Relaxed structures: SnGe3Si

In SnGe3Si, every Sn atom was replaced by C or Pb. Each began in the structure of SnGe3Si, and the atoms and the lattice relaxed within its symmetry.

SnGe3Si (Imm2), relaxed in LDA (VASP):
{"group": "Imm2", "cell": {"a": 4.078, "b": 4.081, "c": 28.913}, "sites": [["Ge", "2a", 0, 0, 0.2058], ["Ge", "2a", 0, 0, 0.9996], ["Ge", "2b", 0, 0.5, 0.0475], ["Ge", "2b", 0, 0.5, 0.4516], ["Ge", "2b", 0, 0.5, 0.6578], ["Ge", "2b", 0, 0.5, 0.8412], ["Si", "2a", 0, 0, 0.7955], ["Si", "2b", 0, 0.5, 0.2518], ["Sn", "2a", 0, 0, 0.3965], ["Sn", "2a", 0, 0, 0.6027]]}

SnGe3Si (Imm2), relaxed in SOGGA (VASP):
{"group": "Imm2", "cell": {"a": 4.078, "b": 4.078, "c": 28.887}, "sites": [["Ge", "2a", 0, 0, 0.2059], ["Ge", "2a", 0, 0, 0.9996], ["Ge", "2b", 0, 0.5, 0.0474], ["Ge", "2b", 0, 0.5, 0.4517], ["Ge", "2b", 0, 0.5, 0.6581], ["Ge", "2b", 0, 0.5, 0.8409], ["Si", "2a", 0, 0, 0.7955], ["Si", "2b", 0, 0.5, 0.2518], ["Sn", "2a", 0, 0, 0.3964], ["Sn", "2a", 0, 0, 0.6028]]}

SnGe3Si (Imm2), relaxed in r2SCAN+rVV10 (our DFT code):
{"group": "Imm2", "cell": {"a": 4.082, "b": 4.087, "c": 29.011}, "sites": [["Ge", "2a", 0, 0, 0.0474], ["Ge", "2a", 0, 0, 0.4518], ["Ge", "2a", 0, 0, 0.6576], ["Ge", "2a", 0, 0, 0.8414], ["Ge", "2b", 0, 0.5, 0.2055], ["Ge", "2b", 0, 0.5, 0.9996], ["Si", "2a", 0, 0, 0.2516], ["Si", "2b", 0, 0.5, 0.7957], ["Sn", "2b", 0, 0.5, 0.3968], ["Sn", "2b", 0, 0.5, 0.6025]]}

SnGe3Si (Imm2), relaxed in HSE06 (our DFT code):
{"group": "Imm2", "cell": {"a": 4.098, "b": 4.103, "c": 29.127}, "sites": [["Ge", "2a", 0, 0, 0.0475], ["Ge", "2a", 0, 0, 0.4517], ["Ge", "2a", 0, 0, 0.6576], ["Ge", "2a", 0, 0, 0.8414], ["Ge", "2b", 0, 0.5, 0.2056], ["Ge", "2b", 0, 0.5, 0.9996], ["Si", "2a", 0, 0, 0.2517], ["Si", "2b", 0, 0.5, 0.7957], ["Sn", "2b", 0, 0.5, 0.3967], ["Sn", "2b", 0, 0.5, 0.6026]]}

CGe3Si (Imm2), relaxed in r2SCAN (our DFT code):
{"group": "Imm2", "cell": {"a": 3.656, "b": 3.659, "c": 26.271}, "sites": [["C", "2b", 0, 0.5, 0.402], ["C", "2b", 0, 0.5, 0.5986], ["Ge", "2a", 0, 0, 0.0577], ["Ge", "2a", 0, 0, 0.4431], ["Ge", "2a", 0, 0, 0.6396], ["Ge", "2a", 0, 0, 0.8612], ["Ge", "2b", 0, 0.5, 0.0004], ["Ge", "2b", 0, 0.5, 0.8035], ["Si", "2a", 0, 0, 0.2485], ["Si", "2b", 0, 0.5, 0.1954]]}

CGe3Si (Imm2), relaxed in PBEsol (our DFT code):
{"group": "Imm2", "cell": {"a": 3.644, "b": 3.65, "c": 26.292}, "sites": [["C", "2a", 0, 0, 0.4015], ["C", "2a", 0, 0, 0.5978], ["Ge", "2a", 0, 0, 0.1965], ["Ge", "2a", 0, 0, 0.9996], ["Ge", "2b", 0, 0.5, 0.0572], ["Ge", "2b", 0, 0.5, 0.4418], ["Ge", "2b", 0, 0.5, 0.638], ["Ge", "2b", 0, 0.5, 0.861], ["Si", "2a", 0, 0, 0.8049], ["Si", "2b", 0, 0.5, 0.2516]]}

CGe3Si (Imm2), relaxed in r2SCAN+rVV10 (our DFT code):
{"group": "Imm2", "cell": {"a": 3.646, "b": 3.649, "c": 26.209}, "sites": [["C", "2a", 0, 0, 0.4021], ["C", "2a", 0, 0, 0.5985], ["Ge", "2a", 0, 0, 0.0004], ["Ge", "2a", 0, 0, 0.8036], ["Ge", "2b", 0, 0.5, 0.0577], ["Ge", "2b", 0, 0.5, 0.4431], ["Ge", "2b", 0, 0.5, 0.6394], ["Ge", "2b", 0, 0.5, 0.8614], ["Si", "2a", 0, 0, 0.1953], ["Si", "2b", 0, 0.5, 0.2485]]}

CGe3Si (Imm2), relaxed in HSE06 (our DFT code):
{"group": "Imm2", "cell": {"a": 3.65, "b": 3.652, "c": 26.292}, "sites": [["C", "2a", 0, 0, 0.402], ["C", "2a", 0, 0, 0.5986], ["Ge", "2a", 0, 0, 0.0004], ["Ge", "2a", 0, 0, 0.8035], ["Ge", "2b", 0, 0.5, 0.058], ["Ge", "2b", 0, 0.5, 0.4429], ["Ge", "2b", 0, 0.5, 0.6393], ["Ge", "2b", 0, 0.5, 0.8615], ["Si", "2a", 0, 0, 0.1953], ["Si", "2b", 0, 0.5, 0.2484]]}

CGe3Si (Imm2), relaxed in LDA (CP2K):
{"group": "Imm2", "cell": {"a": 3.599, "b": 3.602, "c": 25.922}, "sites": [["C", "2a", 0, 0, 0.4023], ["C", "2a", 0, 0, 0.5982], ["Ge", "2a", 0, 0, 0.0003], ["Ge", "2a", 0, 0, 0.804], ["Ge", "2b", 0, 0.5, 0.0574], ["Ge", "2b", 0, 0.5, 0.4432], ["Ge", "2b", 0, 0.5, 0.6391], ["Ge", "2b", 0, 0.5, 0.8616], ["Si", "2a", 0, 0, 0.1951], ["Si", "2b", 0, 0.5, 0.2487]]}

PbGe3Si (Imm2), relaxed in PBEsol (our DFT code):
{"group": "Imm2", "cell": {"a": 4.129, "b": 4.134, "c": 29.694}, "sites": [["Ge", "2a", 0, 0, 0.2072], ["Ge", "2a", 0, 0, 0.9996], ["Ge", "2b", 0, 0.5, 0.0462], ["Ge", "2b", 0, 0.5, 0.4529], ["Ge", "2b", 0, 0.5, 0.6607], ["Ge", "2b", 0, 0.5, 0.8383], ["Pb", "2a", 0, 0, 0.3957], ["Pb", "2a", 0, 0, 0.6035], ["Si", "2a", 0, 0, 0.7943], ["Si", "2b", 0, 0.5, 0.2519]]}

PbGe3Si (Imm2), relaxed in LDA (VASP):
{"group": "Imm2", "cell": {"a": 4.115, "b": 4.121, "c": 29.569}, "sites": [["Ge", "2a", 0, 0, 0.2072], ["Ge", "2a", 0, 0, 0.9996], ["Ge", "2b", 0, 0.5, 0.0461], ["Ge", "2b", 0, 0.5, 0.4529], ["Ge", "2b", 0, 0.5, 0.6607], ["Ge", "2b", 0, 0.5, 0.8382], ["Pb", "2a", 0, 0, 0.3957], ["Pb", "2a", 0, 0, 0.6035], ["Si", "2a", 0, 0, 0.7942], ["Si", "2b", 0, 0.5, 0.2519]]}

PbGe3Si (Imm2), relaxed in SOGGA (VASP):
{"group": "Imm2", "cell": {"a": 4.114, "b": 4.115, "c": 29.504}, "sites": [["Ge", "2a", 0, 0, 0.2072], ["Ge", "2a", 0, 0, 0.9995], ["Ge", "2b", 0, 0.5, 0.0462], ["Ge", "2b", 0, 0.5, 0.4529], ["Ge", "2b", 0, 0.5, 0.6608], ["Ge", "2b", 0, 0.5, 0.8382], ["Pb", "2a", 0, 0, 0.3956], ["Pb", "2a", 0, 0, 0.6035], ["Si", "2a", 0, 0, 0.7942], ["Si", "2b", 0, 0.5, 0.2519]]}

PbGe3Si (Imm2), relaxed in r2SCAN+rVV10 (our DFT code):
{"group": "Imm2", "cell": {"a": 4.119, "b": 4.121, "c": 29.612}, "sites": [["Ge", "2a", 0, 0, 0.2067], ["Ge", "2a", 0, 0, 0.9996], ["Ge", "2b", 0, 0.5, 0.0461], ["Ge", "2b", 0, 0.5, 0.4531], ["Ge", "2b", 0, 0.5, 0.6602], ["Ge", "2b", 0, 0.5, 0.8388], ["Pb", "2a", 0, 0, 0.3961], ["Pb", "2a", 0, 0, 0.6032], ["Si", "2a", 0, 0, 0.7946], ["Si", "2b", 0, 0.5, 0.2517]]}

PbGe3Si (Imm2), relaxed in HSE06 (our DFT code):
{"group": "Imm2", "cell": {"a": 4.138, "b": 4.142, "c": 29.637}, "sites": [["Ge", "2a", 0, 0, 0.2066], ["Ge", "2a", 0, 0, 0.9996], ["Ge", "2b", 0, 0.5, 0.0464], ["Ge", "2b", 0, 0.5, 0.4528], ["Ge", "2b", 0, 0.5, 0.6598], ["Ge", "2b", 0, 0.5, 0.8392], ["Pb", "2a", 0, 0, 0.3961], ["Pb", "2a", 0, 0, 0.6031], ["Si", "2a", 0, 0, 0.7947], ["Si", "2b", 0, 0.5, 0.2517]]}

PbGe3Si (Imm2), held on the lattice of SnGe3Si, relaxed in r2SCAN (our DFT code):
{"group": "Imm2", "cell": {"a": 4.096, "b": 4.101, "c": 29.113}, "sites": [["Ge", "2a", 0, 0, 0.2069], ["Ge", "2a", 0, 0, 0.9996], ["Ge", "2b", 0, 0.5, 0.0461], ["Ge", "2b", 0, 0.5, 0.453], ["Ge", "2b", 0, 0.5, 0.6604], ["Ge", "2b", 0, 0.5, 0.8386], ["Pb", "2a", 0, 0, 0.3959], ["Pb", "2a", 0, 0, 0.6033], ["Si", "2a", 0, 0, 0.7945], ["Si", "2b", 0, 0.5, 0.2518]]}

PbGe3Si (Imm2), held on the lattice of SnGe3Si, relaxed in PBEsol (our DFT code):
{"group": "Imm2", "cell": {"a": 4.094, "b": 4.096, "c": 29.037}, "sites": [["Ge", "2a", 0, 0, 0.0462], ["Ge", "2a", 0, 0, 0.4529], ["Ge", "2a", 0, 0, 0.6608], ["Ge", "2a", 0, 0, 0.8381], ["Ge", "2b", 0, 0.5, 0.2073], ["Ge", "2b", 0, 0.5, 0.9995], ["Pb", "2b", 0, 0.5, 0.3956], ["Pb", "2b", 0, 0.5, 0.6035], ["Si", "2a", 0, 0, 0.2519], ["Si", "2b", 0, 0.5, 0.7942]]}

PbGe3Si (Imm2), held on the lattice of SnGe3Si, relaxed in r2SCAN+rVV10 (our DFT code):
{"group": "Imm2", "cell": {"a": 4.082, "b": 4.087, "c": 29.012}, "sites": [["Ge", "2a", 0, 0, 0.0461], ["Ge", "2a", 0, 0, 0.453], ["Ge", "2a", 0, 0, 0.6603], ["Ge", "2a", 0, 0, 0.8386], ["Ge", "2b", 0, 0.5, 0.2068], ["Ge", "2b", 0, 0.5, 0.9996], ["Pb", "2b", 0, 0.5, 0.396], ["Pb", "2b", 0, 0.5, 0.6033], ["Si", "2a", 0, 0, 0.2518], ["Si", "2b", 0, 0.5, 0.7945]]}

PbGe3Si (Imm2), held on the lattice of SnGe3Si, relaxed in HSE06 (our DFT code):
{"group": "Imm2", "cell": {"a": 4.098, "b": 4.103, "c": 29.127}, "sites": [["Ge", "2a", 0, 0, 0.2067], ["Ge", "2a", 0, 0, 0.9996], ["Ge", "2b", 0, 0.5, 0.0463], ["Ge", "2b", 0, 0.5, 0.4528], ["Ge", "2b", 0, 0.5, 0.6599], ["Ge", "2b", 0, 0.5, 0.8391], ["Pb", "2a", 0, 0, 0.3961], ["Pb", "2a", 0, 0, 0.6031], ["Si", "2a", 0, 0, 0.7947], ["Si", "2b", 0, 0.5, 0.2517]]}

PbGe3Si (Imm2), held on the lattice of SnGe3Si, relaxed in LDA (CP2K):
{"group": "Imm2", "cell": {"a": 4.039, "b": 4.043, "c": 28.595}, "sites": [["Ge", "2a", 0, 0, 0.2061], ["Ge", "2a", 0, 0, 0.9996], ["Ge", "2b", 0, 0.5, 0.0467], ["Ge", "2b", 0, 0.5, 0.4525], ["Ge", "2b", 0, 0.5, 0.6591], ["Ge", "2b", 0, 0.5, 0.84], ["Pb", "2a", 0, 0, 0.3964], ["Pb", "2a", 0, 0, 0.6029], ["Si", "2a", 0, 0, 0.795], ["Si", "2b", 0, 0.5, 0.2516]]}
